Computed properties of Sn9C (R3m)

This crystal was derived from Si9C (R3m; itself made from Si by substitution) by replacing Si by Sn.

The DFT code relaxed the cell in r2SCAN, with the DFT code's soft PAW datasets, plane waves to 500 eV, Gaussian smearing of 0.1 eV. A copy was also relaxed with the machine-learned potential SevenNet-l3i5 and the hybrid HISS.

Computing times, on virtual CPUs of a shared AMD EPYC server
Method | k-points | One run
r2SCAN | 8×8×8 | 3.8 min on 1 CPU
r2SCAN+rVV10+SOC | 8×8×8 | 94 s on 6 CPUs
HSE06 | 8×8×8 | 83 s on 16 CPUs
HISS | 8×8×8 | 92 s on 16 CPUs
SevenNet-l3i5 | n/a | under 1 s on 1 CPU
One run is the wall time to compute the 10-atom cell from scratch, at fixed geometry with those k-points, plus any analysis of its bands, orbitals and charges, which differs between methods.

A machine-learned potential finds that this structure, once disturbed, distorts and gains at least 101 meV per atom. The formation energy's elemental references include diamond-cubic C. HISS tends to make a metal's bands too wide and its moments too large, so a GGA is often nearer to measurement. HISS is a doubly range-separated hybrid on PBE, with exact exchange only at middle range. The density of states is a broadened average over interpolated bands, and can be 20% or more from the value at the Fermi level itself.

The crystal is trigonal (R3m). Its primitive cell in extended XYZ format, in Å:
10
Lattice="2.2273 3.8578 0 -2.2273 3.8578 0 0 -2.5719 18.3663" pbc="T T T"
C 0 5.144 15.554
Sn 0 0 8.356
Sn 0 0 5.533
Sn 0 2.572 12.243
Sn 0 2.572 9.433
Sn 0 5.144 13.366
Sn 0 2.572 0.573
Sn 0 0 16.08
Sn 0 5.144 4.464
Sn 0 5.144 1.637

Property | Method and value
Formation energy (eV/atom) | r2SCAN gives 0.387, SevenNet-l3i5 gives 0.334
Volume per atom (Å³) | r2SCAN gives 31.56, SevenNet-l3i5 gives 31.66, HISS gives 30.71
Bulk modulus (GPa) | SevenNet-l3i5 gives 46
Density of states at E_F (states/eV per atom) | r2SCAN gives 0.20, HISS gives 0.10
Highest phonon at Γ (cm⁻¹) | r2SCAN gives 523, SevenNet-l3i5 gives 485

It has no band gap in r2SCAN, and the states at the Fermi level are mainly Sn p. It has none in HSE06 or HISS either.

At 0 K, r2SCAN finds no imaginary vibration at the zone centre. In r2SCAN it is unstable against its elements.